Relaxed structures: CuInTe2

Shear strain was applied to CuInTe2 between [110] and [001]. The strain is the decrease of the right angle between them, in hundredths of a radian. Only the atoms relaxed in the strained cells.

CuInTe2 (I-42d), +1.8% shear strain between [110] and [001], relaxed in r2SCAN:
{"group": "Cc", "cell": {"a": 8.815, "b": 8.814, "c": 7.577, "beta": 124.53}, "sites": [["Cu", "4a", 0.3738, 0.3745, 0.5], ["In", "4a", 0.374, 0.1251, 0.0001], ["Te", "4a", 0.0178, 0.3584, 0.2498], ["Te", "4a", 0.4844, 0.392, 0.2502]]}

CuInTe2 (I-42d), +1.8% shear strain between [110] and [001], relaxed in PBEsol:
{"group": "Cc", "cell": {"a": 8.739, "b": 8.739, "c": 7.515, "beta": 124.51}, "sites": [["Cu", "4a", 0.3736, 0.3744, 0.4999], ["In", "4a", 0.374, 0.125, 0.0002], ["Te", "4a", 0.0197, 0.3566, 0.2498], ["Te", "4a", 0.4827, 0.3938, 0.2501]]}

CuInTe2 (I-42d), +1.8% shear strain between [110] and [001], relaxed in HSE06:
{"group": "Cc", "cell": {"a": 8.84, "b": 8.839, "c": 7.602, "beta": 124.51}, "sites": [["Cu", "4a", 0.3736, 0.3746, 0.5], ["In", "4a", 0.3741, 0.1254, 0], ["Te", "4a", 0.0148, 0.3614, 0.2494], ["Te", "4a", 0.4874, 0.3893, 0.2505]]}

CuInTe2 (I-42d), +3.6% shear strain between [110] and [001], relaxed in r2SCAN:
{"group": "Cc", "cell": {"a": 8.816, "b": 8.814, "c": 7.513, "beta": 123.84}, "sites": [["Cu", "4a", 0.3725, 0.3739, 0.4999], ["In", "4a", 0.373, 0.1252, 0.0003], ["Te", "4a", 0.0188, 0.3586, 0.2495], ["Te", "4a", 0.4857, 0.3922, 0.2503]]}

CuInTe2 (I-42d), +3.6% shear strain between [110] and [001], relaxed in PBEsol:
{"group": "Cc", "cell": {"a": 8.74, "b": 8.739, "c": 7.451, "beta": 123.82}, "sites": [["Cu", "4a", 0.3723, 0.3739, 0.4999], ["In", "4a", 0.373, 0.125, 0.0003], ["Te", "4a", 0.0208, 0.3567, 0.2496], ["Te", "4a", 0.484, 0.394, 0.2502]]}

CuInTe2 (I-42d), +3.6% shear strain between [110] and [001], relaxed in HSE06:
{"group": "Cc", "cell": {"a": 8.841, "b": 8.839, "c": 7.537, "beta": 123.82}, "sites": [["Cu", "4a", 0.3723, 0.374, 0.5001], ["In", "4a", 0.3732, 0.1259, 0.0001], ["Te", "4a", 0.0157, 0.3618, 0.2488], ["Te", "4a", 0.4889, 0.3896, 0.251]]}

CuInTe2 (I-42d), +5.4% shear strain between [110] and [001], relaxed in r2SCAN:
{"group": "Cc", "cell": {"a": 8.818, "b": 8.814, "c": 7.448, "beta": 123.14}, "sites": [["Cu", "4a", 0.3711, 0.3732, 0.4999], ["In", "4a", 0.3721, 0.1257, 0.0005], ["Te", "4a", 0.0197, 0.359, 0.249], ["Te", "4a", 0.487, 0.3927, 0.2506]]}

CuInTe2 (I-42d), +5.4% shear strain between [110] and [001], relaxed in PBEsol:
{"group": "Cc", "cell": {"a": 8.742, "b": 8.739, "c": 7.387, "beta": 123.12}, "sites": [["Cu", "4a", 0.3708, 0.3731, 0.4998], ["In", "4a", 0.3722, 0.1254, 0.0006], ["Te", "4a", 0.0217, 0.357, 0.2491], ["Te", "4a", 0.4853, 0.3945, 0.2504]]}

CuInTe2 (I-42d), +5.4% shear strain between [110] and [001], relaxed in HSE06:
{"group": "Cc", "cell": {"a": 8.843, "b": 8.839, "c": 7.472, "beta": 123.12}, "sites": [["Cu", "4a", 0.3708, 0.374, 0.5001], ["In", "4a", 0.3724, 0.1258, 0.0004], ["Te", "4a", 0.0165, 0.3616, 0.2483], ["Te", "4a", 0.4903, 0.3896, 0.2513]]}
